Computed properties of Mn2SbAs (P-3m1)

Mn2SbAs was built from MnBi (P63/mmc) by replacing Bi by Sb, then making a 2 + 2 superlattice of Sb and As (0001) planes.

We optimised the atoms and lattice with plane-wave PBEsol in VASP, keeping the symmetry. For comparison we relaxed it with the machine-learned potential MACE-MPA-0.

Computing times, on virtual CPUs of a shared server
Method | k-points | One run
PBEsol (VASP) | 12×12×4 | 1.9 min on 8 CPUs
MACE-MPA-0 | n/a | under 1 s on 1 CPU
One run is the wall time to compute the 8-atom cell from scratch, at fixed geometry with those k-points, plus any analysis of its bands, orbitals and charges, which differs between methods.

The density of states is a broadened average over interpolated bands, and can be 20% or more from the value at the Fermi level itself. The formation energy's elemental references include antiferromagnetic fcc Mn. The spins were started parallel, and another order may lie lower.

The crystal is trigonal, P-3m1 (No. 164), with a = 3.735 Å, c = 11.043 Å. Its sites are Mn 1a (0, 0, 0), 1b (0, 0, 1/2), 2c (0, 0, 0.2315); As 2d (1/3, 2/3, 0.1181); Sb 2d (2/3, 1/3, 0.3675).

At 0 K, MACE-MPA-0 finds it unstable, with imaginary vibration in a supercell of 32 atoms (down to 35i cm⁻¹).

Property | Method and value
Formation energy (eV/atom) | PBEsol gives −0.080, MACE-MPA-0 gives −0.159
Spin moment per atom (μB) | PBEsol gives 1.29
Volume per atom (Å³) | PBEsol gives 16.67, MACE-MPA-0 gives 18.13
Bulk modulus (GPa) | MACE-MPA-0 gives 63
Density of states within 0.4 eV of E_F (states/eV per atom) | PBEsol gives 0.81

It has no band gap in PBEsol, and the states at the Fermi level are mainly Mn d.